Orthorhombic Ag2CdSnO4 from first principles

Ag2CdSnO4 was modelled from Cu2CdSnO4 (Pmm2; itself made from SnO by substitution) by replacing Cu by Ag.

Structure relaxed by rev-vdW-DF2 in the program VASP.

Computing times, on virtual CPUs of a shared server
Method | k-points | One run
rev-vdW-DF2 (VASP) | 9×5×9 | 2.2 min on 2 CPUs
One run is the wall time to compute the 8-atom cell from scratch, at fixed geometry with those k-points, plus any analysis of its bands, orbitals and charges, which differs between methods.

An atom moved by 0.9 Å as the cell relaxed, so its bonds may not be those that it was built with. The cell's proportions changed by 39% as it relaxed. A machine-learned potential finds that this structure, once disturbed, distorts and gains at least 60 meV per atom. The density of states is a broadened average over interpolated bands, and can be 20% or more from the value at the Fermi level itself.

The crystal is orthorhombic (Pmm2). Its primitive cell in JSON:
{"lattice_angstrom": [[4.1993, 0.0, 0.0], [0.0, 8.1239, 0.0], [0.0, 0.0, 3.2133]], "species": ["O", "O", "O", "O", "Ag", "Ag", "Cd", "Sn"], "fractional": [[0.5, 0.0, 0.5475], [0.0, 0.6713, 0.8053], [0.5, 0.5, 0.2762], [0.0, 0.3287, 0.8053], [0.5, 0.7713, 0.9619], [0.5, 0.2287, 0.9619], [0.0, 0.0, 0.3277], [0.0, 0.5, 0.3142]]}

Property | rev-vdW-DF2
Formation energy (eV/atom) | −0.827
Volume per atom (Å³) | 13.70
Density of states at E_F (states/eV per atom) | 0.32

It has no band gap in rev-vdW-DF2, and the states at the Fermi level are mainly O p and Ag d.